Computed properties of Ru2TaNbC3 (P-1)

This crystal was modelled from Cr2Ta2C3 (C2/m) by replacing Cr by Ru, then replacing 50% of the Ta by Nb in an ordered pattern.

Structure relaxed by r2SCAN in our DFT code. Also run on that structure: the hybrid HSEsol (our DFT code). Relaxed separately: the hybrid HSE06 (our DFT code) and the machine-learned potential PET-OMat-S.

Computing times, on virtual CPUs of a shared AMD EPYC server
Method | k-points | One run
r2SCAN (our DFT code) | 7×7×6 | 1.7 min on 2 CPUs
r2SCAN (VASP) | 7×7×6 | not given
r2SCAN+SOC (our DFT code) | 7×7×6 | 82 s on 6 CPUs
HSEsol (our DFT code) | 7×7×6 | 74 s on 8 CPUs
HSE06 (our DFT code) | 7×7×6 | 81 s on 8 CPUs
PET-OMat-S | n/a | 3.1 s on 1 CPU
One run is the wall time to compute the 14-atom cell from scratch, at fixed geometry with those k-points, plus any analysis of its bands, orbitals and charges, which differs between methods.

The formation energy's elemental references include diamond-cubic C. HSE06 tends to make a metal's bands too wide and its moments too large, so a GGA is often nearer to measurement. HSEsol tends to make a metal's bands too wide and its moments too large, so a GGA is often nearer to measurement. HSEsol is HSE06's screened hybrid on PBEsol in place of PBE. The density of states is a broadened average over interpolated bands, and can be 20% or more from the value at the Fermi level itself. The k-mesh alone can make changes of about 3% in the density of states, so its trend here is hardly resolved.

The crystal is triclinic, P-1 (No. 2), with a = 5.387 Å, b = 6.123 Å, c = 6.126 Å, α = 63.3°, β = 86.4°, γ = 67.9°. Its sites are C 1a (0, 0, 0), 1g (0, 1/2, 1/2), 2i (0.520, 0.495, 0.253), 2i (0.485, 0.005, 0.245); Ru 2i (0.688, 0.252, 0.093), 2i (0.315, 0.250, 0.404); Ta 2i (0.227, 0.265, 0.877); Nb 2i (0.228, 0.765, 0.380).

Method | Formation energy (eV/atom) | Volume per atom (Å³) | Bulk modulus (GPa) | Density of states within 0.4 eV of E_F (states/eV per atom)
r2SCAN | −0.197 | 11.85 | n/a | 0.37
HSE06 | −0.225 | 11.64 | n/a | 0.27
PET-OMat-S | −0.095 | 12.08 | 186 | n/a
HSEsol | n/a | n/a | n/a | 0.28

It has no band gap in r2SCAN. It has none in HSEsol or HSE06 either.

At 0 K, PET-OMat-S finds no imaginary vibration in a supercell of 28 atoms.